Relaxed structures: IrPtNi2Si4

Biaxial strain was applied to IrPtNi2Si4 in the (100) plane. Positive strain is tensile. Indices refer to the conventional cell of the ordered crystal (Pm). The atoms and the rest of the lattice relaxed, so that the only stress is the imposed one.

IrPtNi2Si4 (Pm), relaxed in PBE (VASP):
{"group": "Pm", "cell": {"a": 5.336, "b": 3.494, "c": 5.875, "beta": 90.29}, "sites": [["Ir", "1a", 0.0062, 0, 0.8097], ["Ni", "1a", 0.5037, 0, 0.6961], ["Ni", "1b", 0.9978, 0.5, 0.1939], ["Pt", "1b", 0.4952, 0.5, 0.3103], ["Si", "1a", 0.1698, 0, 0.4183], ["Si", "1a", 0.6841, 0, 0.0786], ["Si", "1b", 0.3169, 0.5, 0.9109], ["Si", "1b", 0.8264, 0.5, 0.5822]]}

IrPtNi2Si4 (Pm), -2% biaxial strain in the (100) plane, relaxed in PBE (VASP):
{"group": "Pm", "cell": {"a": 5.442, "b": 3.424, "c": 5.757, "beta": 90.28}, "sites": [["Ir", "1a", 0.0072, 0, 0.8135], ["Ni", "1a", 0.5041, 0, 0.6943], ["Ni", "1b", 0.9973, 0.5, 0.1938], ["Pt", "1b", 0.494, 0.5, 0.3134], ["Si", "1a", 0.1685, 0, 0.4185], ["Si", "1a", 0.682, 0, 0.076], ["Si", "1b", 0.3183, 0.5, 0.9113], ["Si", "1b", 0.8284, 0.5, 0.5791]]}

IrPtNi2Si4 (Pm), -1% biaxial strain in the (100) plane, relaxed in PBE (VASP):
{"group": "Pm", "cell": {"a": 5.388, "b": 3.459, "c": 5.816, "beta": 90.29}, "sites": [["Ir", "1a", 0.0066, 0, 0.8116], ["Ni", "1a", 0.5039, 0, 0.6952], ["Ni", "1b", 0.9975, 0.5, 0.1938], ["Pt", "1b", 0.4946, 0.5, 0.3119], ["Si", "1a", 0.1691, 0, 0.4184], ["Si", "1a", 0.683, 0, 0.0774], ["Si", "1b", 0.3176, 0.5, 0.9111], ["Si", "1b", 0.8276, 0.5, 0.5806]]}

IrPtNi2Si4 (Pm), +1% biaxial strain in the (100) plane, relaxed in PBE (VASP):
{"group": "Pm", "cell": {"a": 5.291, "b": 3.529, "c": 5.934, "beta": 90.29}, "sites": [["Ir", "1a", 0.0056, 0, 0.8077], ["Ni", "1a", 0.5034, 0, 0.6973], ["Ni", "1b", 0.9981, 0.5, 0.194], ["Pt", "1b", 0.4958, 0.5, 0.3085], ["Si", "1a", 0.1708, 0, 0.4183], ["Si", "1a", 0.6856, 0, 0.0798], ["Si", "1b", 0.3159, 0.5, 0.9107], ["Si", "1b", 0.8248, 0.5, 0.5838]]}

IrPtNi2Si4 (Pm), +2% biaxial strain in the (100) plane, relaxed in PBE (VASP):
{"group": "Pm", "cell": {"a": 5.248, "b": 3.564, "c": 5.992, "beta": 90.3}, "sites": [["Ir", "1a", 0.0051, 0, 0.8053], ["Ni", "1a", 0.5032, 0, 0.6989], ["Ni", "1b", 0.9984, 0.5, 0.1941], ["Pt", "1b", 0.4964, 0.5, 0.3065], ["Si", "1a", 0.1721, 0, 0.4182], ["Si", "1a", 0.6875, 0, 0.081], ["Si", "1b", 0.3147, 0.5, 0.9105], ["Si", "1b", 0.8226, 0.5, 0.5855]]}

IrPtNi2Si4 (Pm), +2% biaxial strain in the (100) plane, other dimensions held, relaxed in PBE (VASP):
{"group": "Pm", "cell": {"a": 5.336, "b": 3.564, "c": 5.992, "beta": 90.29}, "sites": [["Ir", "1a", 0.0038, 0, 0.8059], ["Ni", "1a", 0.5016, 0, 0.699], ["Ni", "1b", 0.9998, 0.5, 0.1949], ["Pt", "1b", 0.498, 0.5, 0.3066], ["Si", "1a", 0.1735, 0, 0.4189], ["Si", "1a", 0.6871, 0, 0.0797], ["Si", "1b", 0.3125, 0.5, 0.9109], ["Si", "1b", 0.8237, 0.5, 0.5841]]}
